Relaxed structures: BaPt2S3

In BaPt2S3, every S atom was replaced by Se or Te. Each began in the structure of BaPt2S3, and the atoms and the lattice relaxed within its symmetry.

BaPt2Se3 (P41212), held on the lattice of BaPt2S3, relaxed in PBE (VASP):
{"group": "P4_12_12", "cell": {"a": 6.876, "c": 12.425}, "sites": [["Ba", "4a", 0.1404, 0.8596, 0.75], ["Pt", "8b", 0.0411, 0.7492, 0.376], ["Se", "4a", 0.2106, 0.2106, 0], ["Se", "8b", 0.1202, 0.7106, 0.0021]]}
